Relaxed structures: Ta5Sb4

One point defect at a time was put into Ta5Sb4: Ta-on-Sb antisite; Ta vacancy (12-fold site); Ta vacancy (13-fold site). The perfect cell has 27 atoms. Its lattice was held, and the atoms relaxed.

A neutral Ta-on-Sb antisite in Ta5Sb4 (I4/m), 27-atom cell, relaxed in r2SCAN:
27
Lattice="-5.155 -5.155 5.3506 5.155 -5.155 5.3506 -5.155 5.155 5.3506" pbc="T T T"
Ta -0.002 0.002 0.01
Sb 0.518 -3.059 3.567
Sb -3.052 -0.543 3.567
Ta -0.024 -0.018 3.567
Ta -1.338 -1.92 5.339
Ta -1.938 1.303 5.345
Sb -4.62 2.138 5.316
Sb -2.111 -4.6 5.384
Ta 3.217 -3.852 7.14
Sb -3.053 -0.53 7.136
Ta -0.002 0.002 7.124
Ta -6.493 3.235 7.146
Ta -3.251 -6.456 7.178
Ta -3.776 -3.258 7.235
Sb 0.535 -3.017 7.169
Ta 1.325 -8.38 8.918
Ta -1.97 -4.632 8.918
Sb -5.716 -2.129 8.918
Ta -1.386 -1.954 8.918
Ta -8.366 -1.268 8.918
Ta -1.941 1.338 8.918
Ta -3.776 -3.258 10.601
Sb -0.535 -7.287 10.727
Ta -3.251 -6.456 10.658
Sb -3.053 -0.53 10.7
Sb -2.111 -4.6 12.451
Sb -5.69 -2.132 12.459

A neutral Ta-on-Sb antisite in Ta5Sb4 (I4/m), 27-atom cell, relaxed in PBEsol:
27
Lattice="-5.1139 -5.1139 5.2836 5.1139 -5.1139 5.2836 -5.1139 5.1139 5.2836" pbc="T T T"
Ta -0.002 0 0.01
Sb 0.496 -3.068 3.522
Sb -3.065 -0.518 3.522
Ta -0.02 -0.015 3.522
Sb -2.057 -4.584 5.317
Ta -1.345 -1.898 5.272
Ta -1.92 1.314 5.28
Sb -4.603 2.085 5.253
Ta 3.194 -3.8 7.049
Sb -3.066 -0.509 7.048
Ta -0.002 0 7.035
Ta -3.229 -6.419 7.091
Ta -3.735 -3.24 7.139
Sb 0.511 -3.029 7.076
Ta -6.459 3.216 7.056
Ta 1.331 -8.327 8.806
Ta -1.912 -4.606 8.806
Sb -5.651 -2.077 8.806
Ta -1.383 -1.926 8.806
Ta -8.305 -1.279 8.806
Ta -1.921 1.345 8.806
Ta -3.229 -6.419 10.521
Ta -3.735 -3.24 10.473
Sb -0.511 -7.196 10.591
Sb -3.066 -0.509 10.565
Sb -2.057 -4.584 12.295
Sb -5.625 -2.082 12.304

A neutral Ta vacancy (12-fold site) in Ta5Sb4 (I4/m), 27-atom cell, relaxed in r2SCAN:
{"group": "I4/m", "cell": {"a": 10.31, "c": 10.701}, "sites": [["Sb", "8h", 0.0552, 0.2857, 0], ["Sb", "16i", 0.0576, 0.2964, 0.3358], ["Ta", "4e", 0, 0, 0.3389], ["Ta", "8h", 0.1241, 0.8094, 0.5], ["Ta", "16i", 0.122, 0.8162, 0.1716]]}

A neutral Ta vacancy (12-fold site) in Ta5Sb4 (I4/m), 27-atom cell, relaxed in PBEsol:
{"group": "I4/m", "cell": {"a": 10.228, "c": 10.567}, "sites": [["Sb", "8h", 0.0531, 0.2908, 0], ["Sb", "16i", 0.055, 0.2994, 0.335], ["Ta", "4e", 0, 0, 0.3379], ["Ta", "8h", 0.1266, 0.811, 0.5], ["Ta", "16i", 0.1244, 0.8162, 0.1703]]}

A neutral Ta vacancy (13-fold site) in Ta5Sb4 (I4/m), 27-atom cell, relaxed in r2SCAN:
26
Lattice="-5.155 -5.155 5.3506 5.155 -5.155 5.3506 -5.155 5.155 5.3506" pbc="T T T"
Sb 0.568 -3.095 3.567
Sb -3.084 -0.536 3.567
Ta -0.026 -0.018 3.567
Ta -1.288 -1.93 5.262
Sb -4.672 2.237 5.28
Ta -5.136 -5.147 5.364
Sb -2.105 -4.598 5.372
Ta -1.971 1.332 5.362
Ta -3.209 -6.506 7.149
Ta 3.183 -3.823 7.123
Ta -3.938 -3.27 7.096
Sb 0.483 -2.918 7.205
Sb -2.864 -0.655 7.201
Ta -6.443 3.225 7.223
Ta 1.302 -8.416 8.918
Sb -2.168 -4.54 8.918
Sb -5.714 -2.126 8.918
Ta -8.344 -1.289 8.918
Ta -1.913 1.335 8.918
Sb -2.864 -0.655 10.634
Sb -0.546 -7.242 10.692
Ta -3.209 -6.506 10.687
Ta -3.938 -3.27 10.74
Ta -5.136 -5.147 12.472
Sb -2.105 -4.598 12.463
Sb -5.701 -2.087 12.494

A neutral Ta vacancy (13-fold site) in Ta5Sb4 (I4/m), 27-atom cell, relaxed in PBEsol:
26
Lattice="-5.1139 -5.1139 5.2836 5.1139 -5.1139 5.2836 -5.1139 5.1139 5.2836" pbc="T T T"
Sb 0.545 -3.106 3.522
Sb -3.095 -0.51 3.522
Ta -0.021 -0.014 3.522
Ta -1.302 -1.911 5.193
Sb -4.665 2.179 5.207
Ta -5.098 -5.114 5.287
Sb -2.063 -4.581 5.302
Ta -1.947 1.33 5.295
Ta 3.167 -3.784 7.034
Ta -3.882 -3.245 7.009
Ta -3.196 -6.463 7.062
Sb 0.449 -2.935 7.121
Sb -2.866 -0.637 7.122
Ta -6.416 3.203 7.136
Ta 1.303 -8.348 8.806
Sb -2.096 -4.503 8.806
Sb -5.649 -2.079 8.806
Ta -8.287 -1.302 8.806
Ta -1.889 1.351 8.806
Sb -2.866 -0.637 10.49
Sb -0.525 -7.143 10.564
Ta -3.196 -6.463 10.55
Ta -3.882 -3.245 10.604
Ta -5.098 -5.114 12.325
Sb -2.063 -4.581 12.311
Sb -5.639 -2.029 12.332
